Computed properties of Li2CuP (F-43m)

This crystal was built from Li2CuAs (F-43m) by replacing As by P.

Method
VASP relaxed the cell in r2SCAN, with PBE PAW potentials (Li_sv, P, Cu), a 520 eV cutoff, Gaussian smearing of 0.1 eV. That geometry also served for the hybrid HSE06 (VASP).

Computing times, on virtual CPUs of a shared AMD EPYC server
Method | k-points | One run
r2SCAN (VASP) | 11×11×11 | 2.2 min on 1 CPU
r2SCAN+D4 (VASP) | 11×11×11 | 3.3 min on 1 CPU
TASK (VASP) | 11×11×11 | 11 min on 1 CPU
B3LYP (VASP) | 6×6×6 | 2.7 min on 6 CPUs
HSE06 (VASP) | 10×10×10 | 4.8 min on 12 CPUs
RPA@r2SCAN (VASP) | n/a | 11 min on 8 CPUs
One run is the wall time to compute the 4-atom cell from scratch, at fixed geometry with those k-points, plus any analysis of its bands, orbitals and charges, which differs between methods. HSE06 (VASP) takes its exact exchange from every second k-point along each axis. The RPA's time for a cell covers about twenty starts of its program, on the primitive cell and several k-meshes, which count as one run.

The formation energy's elemental references include orthorhombic P. For the thermal conductivity, force constants were fitted to randomly displaced supercells, with k-meshes of their own, for the phonons' Boltzmann equation with three-phonon, four-phonon and isotope scattering. The crystal is perfect, ordered and at its 0 K volume, and conduction and scattering by electrons are left out. With r2SCAN or PBEsol, half of about 90 measured crystals came within a fifth and nine in ten within a factor of 2, not counting the softest and most anharmonic, for which no value is given. Heat that tunnels between modes is added, by Wigner's formula. Where no program gave Born charges under r2SCAN, PBEsol's were used, which in eleven tests changed a value by up to 4%. Where vibrations are sensitive to thermal motion, as here, PBEsol has typically come out a sixth too low. A learned potential lacks long-range dipole forces, and is typically 10 to 25% from DFT.

Structure
The crystal is cubic (F-43m). Its primitive cell in extended XYZ format, in Å:
4
Lattice="0 2.8641 2.8641 2.8641 0 2.8641 2.8641 2.8641 0" pbc="T T T"
Li 0 0 0
Li 4.296 4.296 4.296
Cu 2.864 2.864 2.864
P 1.432 1.432 1.432

Properties
Band gap (eV): r2SCAN gives 1.52, HSE06 gives 1.87
Formation energy (eV/atom): r2SCAN gives −0.578
Volume per atom (Å³): r2SCAN gives 11.75
Mean lattice thermal conductivity at 300 K (W/(m K)): r2SCAN gives 2.34

In r2SCAN the gap is indirect; the valence edge is mainly Cu d and P p. In GPAW, PBEsol gives a mean lattice thermal conductivity at 300 K of 2.48 W/(m K) (while in VASP it gives 2.75 W/(m K)). BLYP in the program Quantum ESPRESSO disagrees on the band gap, giving 0.92 eV. The machine-learned potential PET-OMat-S disagrees on the mean lattice thermal conductivity at 300 K, giving 1.63 W/(m K).

Stability
At 0 K, PBEsol in the program VASP finds no imaginary vibration at the zone centre. The RPA's numerical error is about 5 meV per atom in a crystal with a clear gap and 15 in one without, or at times three times that, so it doesn't resolve smaller differences. In RPA@r2SCAN (VASP), at the r2SCAN geometry, this crystal's formation energy from the elements is −0.567 eV/atom.